Relaxed structures: TaSiC2

In TaSiC2, every Ta atom was replaced by Ti or Nb. Each began in the structure of TaSiC2, and the atoms and the lattice relaxed within its symmetry.

TiSiC2 (P63mc), held on the lattice of TaSiC2, relaxed in PBEsol (VASP):
{"group": "P6_3mc", "cell": {"a": 3.204, "c": 10.981}, "sites": [["C", "2a", 0, 0, 0.0099], ["C", "2b", "1/3", "2/3", 0.7404], ["Si", "2b", "1/3", "2/3", 0.5633], ["Ti", "2a", 0, 0, 0.3104]]}
